Relaxed structures: Ga7PAs6

One point defect at a time was put into Ga7PAs6: Ga vacancy (site 2 of 7); As vacancy (site 2 of 6); As vacancy (site 4 of 6). The perfect cell has 28 atoms. Its lattice was held, and the atoms relaxed.

A neutral Ga vacancy (site 2 of 7) in Ga7PAs6 (Cm), 28-atom cell, relaxed in r2SCAN:
27
Lattice="0 -7.9698 0 -8.6818 -1.9925 -0.0008 3.6547 3.9849 -9.0538" pbc="T T T"
Ga 3.592 -3.932 -9.052
As 2.107 -1.992 -8.875
As 2.266 1.986 -8.745
Ga -1.777 -3.981 -7.88
Ga -1.797 0.015 -7.9
As -3.184 -1.998 -7.482
As -3.198 -5.959 -7.449
Ga 1.378 -1.989 -6.521
Ga 1.375 1.991 -6.462
As -0.033 0.003 -6.151
As -0.02 -3.99 -6.147
Ga -4.073 -1.994 -5.191
Ga -4.037 -5.974 -5.12
As -5.467 -3.989 -4.854
As -5.459 0 -4.836
Ga -0.95 0.058 -3.85
Ga -0.941 -4.041 -3.848
As -2.271 -1.997 -3.525
As -2.361 -5.977 -3.317
Ga -6.296 -7.973 -2.512
Ga -6.301 -3.98 -2.518
As -7.73 -5.982 -2.264
As -7.746 -1.994 -2.25
Ga -3.291 -1.995 -1.275
P -4.508 -7.966 -0.987
P -4.507 -4.002 -0.993
Ga -0.052 -4.038 -0.016

A neutral Ga vacancy (site 2 of 7) in Ga7PAs6 (Cm), 28-atom cell, relaxed in PBEsol (doubtful: it relaxed to a cell whose proportions differ from the given one's by over 8%):
27
Lattice="0 -7.9642 0 -8.6612 -1.9911 -0.0031 3.6436 3.9821 -9.037" pbc="T T T"
Ga 3.565 -3.908 -9.027
As 2.015 -1.994 -8.924
As 2.255 1.983 -8.736
Ga -1.763 -3.973 -7.891
Ga -1.794 0.012 -7.916
As -3.181 -2 -7.478
As -3.184 -5.952 -7.446
Ga 1.37 -1.987 -6.525
Ga 1.366 1.989 -6.454
As -0.031 -3.989 -6.13
As -0.047 0.003 -6.137
Ga -4.058 -1.993 -5.182
Ga -4.002 -5.97 -5.103
As -5.454 -3.992 -4.855
As -5.441 0.004 -4.831
Ga -0.953 -4.053 -3.83
Ga -0.953 0.077 -3.827
As -2.262 -1.994 -3.506
As -2.391 -5.973 -3.217
Ga -6.259 -7.961 -2.499
Ga -6.268 -3.98 -2.508
As -7.711 -5.98 -2.261
As -7.712 -1.989 -2.236
Ga -3.316 -1.995 -1.265
P -4.438 -7.897 -1.001
P -4.442 -4.065 -1.01
Ga -0.07 -4.056 -0.015

A neutral As vacancy (site 2 of 6) in Ga7PAs6 (Cm), 28-atom cell, relaxed in r2SCAN:
27
Lattice="0 -7.9698 0 -8.6818 -1.9925 -0.0008 3.6547 3.9849 -9.0538" pbc="T T T"
Ga 3.517 -3.994 -9.022
As 2.188 -1.946 -8.597
As 2.167 1.942 -8.576
Ga -2.063 0 -8.134
Ga -1.751 -3.977 -7.817
As -3.207 -5.948 -7.476
As -3.189 -2.013 -7.443
Ga 1.184 -1.834 -6.252
Ga 1.124 1.78 -6.226
As -0.009 -3.992 -6.106
Ga -4.09 -6.005 -5.149
Ga -4.05 -1.96 -5.106
As -5.447 -3.966 -4.833
As -5.508 -0.019 -4.821
Ga -0.504 0.021 -4.334
Ga -0.968 -3.984 -3.866
As -2.177 -6.09 -3.599
As -2.148 -1.868 -3.584
Ga -6.335 -7.978 -2.501
Ga -6.346 -3.977 -2.543
As -7.754 -5.979 -2.254
As -7.761 -1.992 -2.259
Ga -3.174 -6.029 -1.313
Ga -3.174 -1.935 -1.304
P -4.467 -3.987 -1.052
P -4.533 -7.964 -0.964
Ga -0.057 -3.976 -0.01

A neutral As vacancy (site 2 of 6) in Ga7PAs6 (Cm), 28-atom cell, relaxed in PBEsol (doubtful: it relaxed to a cell whose proportions differ from the given one's by over 8%):
27
Lattice="0 -7.9642 0 -8.6612 -1.9911 -0.0031 3.6436 3.9821 -9.037" pbc="T T T"
Ga 3.492 -3.991 -8.998
As 2.173 -1.937 -8.564
As 2.151 1.935 -8.546
Ga -2.034 0.001 -8.111
Ga -1.745 -3.971 -7.801
As -3.202 -5.941 -7.47
As -3.181 -2.011 -7.429
Ga 1.154 -1.797 -6.224
Ga 1.094 1.747 -6.209
As 0.003 -3.99 -6.097
Ga -4.088 -6.002 -5.146
Ga -4.036 -1.957 -5.093
As -5.439 -3.958 -4.827
As -5.508 -0.024 -4.82
Ga -0.486 0.016 -4.356
Ga -0.974 -3.985 -3.867
As -2.165 -6.105 -3.602
As -2.128 -1.854 -3.579
Ga -6.321 -7.974 -2.496
Ga -6.332 -3.972 -2.532
As -7.738 -5.976 -2.258
As 0.907 0.002 -2.253
Ga -3.159 -6.029 -1.315
Ga -3.163 -1.932 -1.304
P -4.443 -3.985 -1.062
P -4.519 -7.959 -0.965
Ga -0.055 -3.97 -0.013

A neutral As vacancy (site 4 of 6) in Ga7PAs6 (Cm), 28-atom cell, relaxed in r2SCAN:
27
Lattice="0 -7.9698 0 -8.6818 -1.9925 -0.0008 3.6547 3.9849 -9.0538" pbc="T T T"
Ga 3.457 0.16 -8.863
Ga 3.402 3.78 -8.86
As 2.258 -1.997 -8.693
Ga -1.814 -4.009 -7.791
Ga -1.78 0.028 -7.756
As -3.232 -5.994 -7.454
As -3.173 -1.977 -7.447
Ga 1.744 2.002 -6.922
Ga 1.32 -1.992 -6.448
As 0.097 -4.095 -6.22
As 0.116 0.114 -6.209
Ga -4.09 -1.983 -5.166
Ga -4.082 -5.986 -5.15
As -5.493 0.001 -4.859
As -5.478 -3.986 -4.832
Ga -0.812 -4.045 -3.903
Ga -0.817 0.064 -3.898
As -2.18 -1.994 -3.59
As -2.266 -5.972 -3.52
Ga -6.456 -7.976 -2.511
Ga -6.382 -3.977 -2.548
As -7.801 -5.935 -2.123
As -7.82 -2.036 -2.117
Ga -3.49 -1.989 -1.544
Ga -3.22 -5.968 -1.261
P -4.587 -7.95 -0.978
P -4.57 -3.993 -0.95

A neutral As vacancy (site 4 of 6) in Ga7PAs6 (Cm), 28-atom cell, relaxed in PBEsol (doubtful: it relaxed to a cell whose proportions differ from the given one's by over 8%):
27
Lattice="0 -7.9642 0 -8.6612 -1.9911 -0.0031 3.6436 3.9821 -9.037" pbc="T T T"
Ga 3.364 3.735 -8.85
Ga 3.435 0.187 -8.841
As 2.267 -2 -8.678
Ga -1.825 -4.009 -7.785
Ga -1.775 0.031 -7.742
As -3.243 -5.997 -7.452
As -3.17 -1.969 -7.433
Ga 1.746 1.997 -6.945
Ga 1.307 -1.996 -6.442
As 0.095 -4.109 -6.22
As 0.126 0.124 -6.203
Ga -4.076 -5.986 -5.143
Ga -4.089 -1.976 -5.148
As -5.502 0.004 -4.854
As -5.469 -3.985 -4.83
Ga -0.803 -4.046 -3.899
Ga -0.808 0.068 -3.893
As -2.163 -1.992 -3.591
As -2.262 -5.968 -3.511
Ga -6.447 -7.969 -2.496
Ga -6.356 -3.967 -2.544
As -7.784 -5.921 -2.108
As -7.804 -2.038 -2.103
Ga -3.449 -1.982 -1.52
Ga -3.213 -5.96 -1.249
P -4.574 -7.941 -0.976
P -4.552 -3.986 -0.945
